Crystal record: Ge2SbAuO5 (P3m1)

The starting structure is that of Ge2Sb2Te5 (P-3m1), with half of the Sb replaced by Au and Te replaced by O in one ordered arrangement.

How was it computed?
The geometry is from rev-vdW-DF2 (VASP, 520 eV cutoff) under symmetry constraints.

Computing times, on virtual CPUs of a shared server
Method | k-points | One run
rev-vdW-DF2 (VASP) | 12×12×2 | 3 min on 2 CPUs
LAK (VASP) | 12×12×2 | 8.1 min on 2 CPUs
HSE06 (VASP) | 7×7×1 | 6.8 min on 8 CPUs
One run is the wall time to compute the 9-atom cell from scratch, at fixed geometry with those k-points, plus any analysis of its bands, orbitals and charges, which differs between methods.

A machine-learned potential finds that this structure, once disturbed, distorts and gains at least 308 meV per atom. The density of states is a broadened average over interpolated bands, and can be 20% or more from the value at the Fermi level itself.

Where are the atoms?
The crystal is trigonal (P3m1). Its primitive cell in fractional coordinates:
a, b, c = 3.263, 3.263, 15.094 Å; α, β, γ = 90°, 90°, 120°
O 0 0 0.984
O 0.6667 0.3333 0.746
O 0.3333 0.6667 0.1504
O 0.3333 0.6667 0.6053
O 0.6667 0.3333 0.3058
Ge 0.3333 0.6667 0.9265
Ge 0.6667 0.3333 0.1928
Sb 0 0 0.6739
Au 0 0 0.4153

What does the calculation predict?
Property | rev-vdW-DF2
Formation energy (eV/atom) | −0.761
Volume per atom (Å³) | 15.46
Density of states at E_F (states/eV per atom) | 0.35

It has no band gap in rev-vdW-DF2, and the states at the Fermi level are mainly O p and Sb s.